Relaxed structures: Cu12AlZnBi2

A uniaxial stress strained Cu12AlZnBi2 along [11-20]. Positive strain is tensile. The atoms and the rest of the lattice relaxed, so that the only stress is the imposed one.

Cu12AlZnBi2 (P-6m2), -0.8% uniaxial strain along [11-20], relaxed in PBEsol:
{"group": "Amm2", "cell": {"a": 8.405, "b": 5.449, "c": 9.547}, "sites": [["Al", "2a", 0, 0, 0.6672], ["Bi", "4c", 0.251, 0, 0.3324], ["Cu", "2a", 0, 0, 0.1481], ["Cu", "2b", 0.5, 0, 0.1484], ["Cu", "4c", 0.2499, 0, 0.8327], ["Cu", "4d", 0, 0.2242, 0.9261], ["Cu", "4e", 0.5, 0.2242, 0.9266], ["Cu", "8f", 0.2497, 0.248, 0.5834], ["Zn", "2b", 0.5, 0, 0.6672]]}

Cu12AlZnBi2 (P-6m2), -1.6% uniaxial strain along [11-20], relaxed in PBEsol:
{"group": "Amm2", "cell": {"a": 8.427, "b": 5.405, "c": 9.58}, "sites": [["Al", "2a", 0, 0, 0.6675], ["Bi", "4c", 0.2511, 0, 0.3315], ["Cu", "2a", 0, 0, 0.1478], ["Cu", "2b", 0.5, 0, 0.1484], ["Cu", "4c", 0.2499, 0, 0.8329], ["Cu", "4d", 0, 0.2258, 0.9264], ["Cu", "4e", 0.5, 0.2258, 0.9274], ["Cu", "8f", 0.2497, 0.2477, 0.583], ["Zn", "2b", 0.5, 0, 0.6678]]}

Cu12AlZnBi2 (P-6m2), -2.4% uniaxial strain along [11-20], relaxed in PBEsol:
{"group": "Amm2", "cell": {"a": 8.441, "b": 5.361, "c": 9.625}, "sites": [["Al", "2a", 0, 0, 0.6684], ["Bi", "4c", 0.2513, 0, 0.3303], ["Cu", "2a", 0, 0, 0.1473], ["Cu", "2b", 0.5, 0, 0.1481], ["Cu", "4c", 0.2501, 0, 0.8337], ["Cu", "4d", 0, 0.2275, 0.9268], ["Cu", "4e", 0.5, 0.2275, 0.9282], ["Cu", "8f", 0.2496, 0.2473, 0.5824], ["Zn", "2b", 0.5, 0, 0.6684]]}

Cu12AlZnBi2 (P-6m2), -2.4% uniaxial strain along [11-20], other dimensions held, relaxed in PBEsol:
{"group": "Amm2", "cell": {"a": 8.382, "b": 5.361, "c": 9.514}, "sites": [["Al", "2a", 0, 0, 0.6677], ["Bi", "4c", 0.2511, 0, 0.3313], ["Cu", "2a", 0, 0, 0.1485], ["Cu", "2b", 0.5, 0, 0.149], ["Cu", "4c", 0.25, 0, 0.8329], ["Cu", "4d", 0, 0.2269, 0.9263], ["Cu", "4e", 0.5, 0.2269, 0.9272], ["Cu", "8f", 0.2497, 0.2477, 0.5829], ["Zn", "2b", 0.5, 0, 0.6679]]}
